Relaxed structures: SrIrNi

In SrIrNi, one Ir atom in 12 was replaced by Fe, Co or Ag. All runs used one cell of 36 atoms, in which the atoms and the lattice relaxed.

Fe substituting for Ir in SrIrNi (Imma), 1 in 12, spin-polarized, relaxed in r2SCAN:
{"group": "C2/m", "cell": {"a": 9.169, "b": 16.177, "c": 9.232, "beta": 110.2}, "sites": [["Fe", "2b", 0, 0.5, 0], ["Ir", "2c", 0, 0, 0.5], ["Ir", "4g", 0, 0.1654, 0], ["Ir", "4h", 0, 0.3333, 0.5], ["Ir", "4i", 0.245, 0.5, 0.2417], ["Ir", "8j", 0.2493, 0.3337, 0.7493], ["Ni", "4e", 0.25, 0.25, 0], ["Ni", "4f", 0.25, 0.25, 0.5], ["Ni", "8j", 0.2496, 0.0844, 0.0018], ["Ni", "8j", 0.2498, 0.417, 0.5009], ["Sr", "4i", 0.0614, 0, 0.189], ["Sr", "4i", 0.0614, 0.5, 0.6868], ["Sr", "8j", 0.0619, 0.166, 0.6875], ["Sr", "8j", 0.0629, 0.3317, 0.1903]]}

Fe substituting for Ir in SrIrNi (Imma), 1 in 12, spin-polarized, relaxed in PBEsol:
{"group": "C2/m", "cell": {"a": 9.093, "b": 15.981, "c": 9.148, "beta": 110.25}, "sites": [["Fe", "2b", 0, 0.5, 0], ["Ir", "2c", 0, 0, 0.5], ["Ir", "4g", 0, 0.1657, 0], ["Ir", "4h", 0, 0.333, 0.5], ["Ir", "4i", 0.2443, 0.5, 0.2425], ["Ir", "8j", 0.2493, 0.3339, 0.7494], ["Ni", "4e", 0.25, 0.25, 0], ["Ni", "4f", 0.25, 0.25, 0.5], ["Ni", "8j", 0.2483, 0.4159, 0.9984], ["Ni", "8j", 0.25, 0.0828, 0.4993], ["Sr", "4i", 0.061, 0, 0.1882], ["Sr", "4i", 0.0618, 0.5, 0.687], ["Sr", "8j", 0.0624, 0.166, 0.6877], ["Sr", "8j", 0.0629, 0.3321, 0.1895]]}

Co substituting for Ir in SrIrNi (Imma), 1 in 12, spin-polarized, relaxed in r2SCAN:
{"group": "C2/m", "cell": {"a": 9.187, "b": 16.147, "c": 9.201, "beta": 110.07}, "sites": [["Co", "2b", 0, 0.5, 0], ["Ir", "2c", 0, 0, 0.5], ["Ir", "4g", 0, 0.1656, 0], ["Ir", "4h", 0, 0.334, 0.5], ["Ir", "4i", 0.2481, 0.5, 0.2412], ["Ir", "8j", 0.2496, 0.3335, 0.7492], ["Ni", "4e", 0.25, 0.25, 0], ["Ni", "4f", 0.25, 0.25, 0.5], ["Ni", "8j", 0.247, 0.0849, 0.9984], ["Ni", "8j", 0.2495, 0.4172, 0.5005], ["Sr", "4i", 0.0604, 0.5, 0.6896], ["Sr", "4i", 0.0633, 0, 0.1893], ["Sr", "8j", 0.0616, 0.1664, 0.6872], ["Sr", "8j", 0.0623, 0.3325, 0.1891]]}

Co substituting for Ir in SrIrNi (Imma), 1 in 12, spin-polarized, relaxed in PBEsol:
{"group": "C2/m", "cell": {"a": 9.119, "b": 15.937, "c": 9.123, "beta": 110.33}, "sites": [["Co", "2b", 0, 0.5, 0], ["Ir", "2c", 0, 0, 0.5], ["Ir", "4g", 0, 0.1662, 0], ["Ir", "4h", 0, 0.3334, 0.5], ["Ir", "4i", 0.2458, 0.5, 0.2423], ["Ir", "8j", 0.2498, 0.3336, 0.7495], ["Ni", "4e", 0.25, 0.25, 0], ["Ni", "4f", 0.25, 0.25, 0.5], ["Ni", "8j", 0.2488, 0.083, 0.0002], ["Ni", "8j", 0.2497, 0.4172, 0.5001], ["Sr", "4i", 0.0613, 0.5, 0.6894], ["Sr", "4i", 0.0622, 0, 0.1889], ["Sr", "8j", 0.062, 0.3336, 0.1876], ["Sr", "8j", 0.0623, 0.1664, 0.688]]}

Ag substituting for Ir in SrIrNi (Imma), 1 in 12, relaxed in r2SCAN:
{"group": "C2/m", "cell": {"a": 9.245, "b": 16.032, "c": 9.229, "beta": 109.26}, "sites": [["Ag", "2a", 0, 0, 0], ["Ir", "2d", 0, 0.5, 0.5], ["Ir", "4g", 0, 0.3335, 0], ["Ir", "4h", 0, 0.1656, 0.5], ["Ir", "4i", 0.2385, 0.5, 0.7486], ["Ir", "8j", 0.2493, 0.1667, 0.75], ["Ni", "4e", 0.25, 0.25, 0], ["Ni", "4f", 0.25, 0.25, 0.5], ["Ni", "8j", 0.2385, 0.4152, 0.995], ["Ni", "8j", 0.2498, 0.0833, 0.502], ["Sr", "4i", 0.0597, 0, 0.6871], ["Sr", "4i", 0.0675, 0.5, 0.19], ["Sr", "8j", 0.0602, 0.3328, 0.6864], ["Sr", "8j", 0.065, 0.1675, 0.1904]]}

Ag substituting for Ir in SrIrNi (Imma), 1 in 12, relaxed in PBEsol:
{"group": "C2/m", "cell": {"a": 9.16, "b": 15.914, "c": 9.144, "beta": 109.28}, "sites": [["Ag", "2b", 0, 0.5, 0], ["Ir", "2c", 0, 0, 0.5], ["Ir", "4g", 0, 0.1666, 0], ["Ir", "4h", 0, 0.3341, 0.5], ["Ir", "4i", 0.2391, 0, 0.7486], ["Ir", "8j", 0.2494, 0.3334, 0.7499], ["Ni", "4e", 0.25, 0.25, 0], ["Ni", "4f", 0.25, 0.25, 0.5], ["Ni", "8j", 0.2392, 0.0845, 0.995], ["Ni", "8j", 0.25, 0.4168, 0.502], ["Sr", "4i", 0.0601, 0.5, 0.6871], ["Sr", "4i", 0.0671, 0, 0.1897], ["Sr", "8j", 0.0605, 0.1671, 0.6865], ["Sr", "8j", 0.0649, 0.3326, 0.1902]]}
